Monoclinic MnVCo6Ga4 from first principles

MnVCo6Ga4 was derived from MnCo3Ga2 (Cmmm) by replacing 50% of the Mn by V in an ordered pattern.

r2SCAN: meta-GGA DFT (our DFT code), gave the structure
PBEsol: plane-wave DFT (our DFT code), relaxed for itself
PBEsol+SOC: plane-wave DFT (VASP), at the r2SCAN geometry

Computing times, on virtual CPUs of a shared AMD EPYC server
Method | k-points | One run
r2SCAN (our DFT code) | 7×7×5 | 1.9 min on 2 CPUs
PBEsol (our DFT code) | 7×7×5 | 2.5 min on 1 CPU
PBEsol+SOC (VASP) | 7×7×5 | not given
mBEEF (VASP) | 7×7×5 | not given
r2SCAN+rVV10 (our DFT code) | 7×7×5 | 92 s on 2 CPUs
PBEsol+DMFT (w2dynamics) | 8×8×6 | not given
One run is the wall time to compute the 12-atom cell from scratch, at fixed geometry with those k-points, plus any analysis of its bands, orbitals and charges, which differs between methods. DMFT's k-points and times are for primitive cells, which can have fewer atoms, and one run covers its bands and all the iterations of its loop.

r2SCAN tends to overstate a metal's moments. The formation energy's elemental references include antiferromagnetic fcc Mn. The density of states is a broadened average over interpolated bands, and can be 20% or more from the value at the Fermi level itself. The spins were started parallel, and another order may lie lower.

Property | Method and value
Formation energy (eV/atom) | PBEsol gives −0.280
Spin moment per atom (μB) | PBEsol gives 0.52, PBEsol+SOC gives 0.52
Volume per atom (Å³) | PBEsol gives 11.42
Bulk modulus (GPa) | PBEsol gives 208
Density of states within 0.4 eV of E_F (states/eV per atom) | PBEsol gives 0.64, PBEsol+SOC gives 0.67
Shear modulus (GPa) | PBEsol gives 84

The hybrid HSE06 in our DFT code has no result, as its electronic state failed the program's own checks. Dynamical mean-field theory (PBEsol+DMFT in w2dynamics; U = 7.3 eV and J = 0.88 eV on Co d; U = 6 eV and J = 0.76 eV on Mn d; U = 4.9 eV and J = 0.64 eV on V d) describes the paramagnet at 600 K. Such results depend on U and J. The paramagnet is a metal whose carriers scatter off the localised d electrons of Mn, so no mass enhancement is given. It has unscreened d moments of up to 3.4 μB.

At 0 K, r2SCAN finds no imaginary vibration at the zone centre. Its r2SCAN energy of mixing from MnCo3Ga2 and VCo3Ga2 in the Cmmm structure is −17 meV/atom.

The crystal is monoclinic (C2/m). Its primitive cell in POSCAR format:
MnVCo6Ga4
1.0
4.0455 -0.0114 2.8714
-4.0455 0.0114 2.8714
2.0398 -6.0441 0
V Mn Co Ga
1 1 6 4
Direct
0 0 0
0.5 0.5 0
0.5 0 0
0 0.5 0
0.3279 0.1617 0.6692
0.8383 0.6721 0.6692
0.6721 0.8383 0.3308
0.1617 0.3279 0.3308
0.1708 0.8292 0.328
0.6649 0.3351 0.3274
0.3351 0.6649 0.6726
0.8292 0.1708 0.672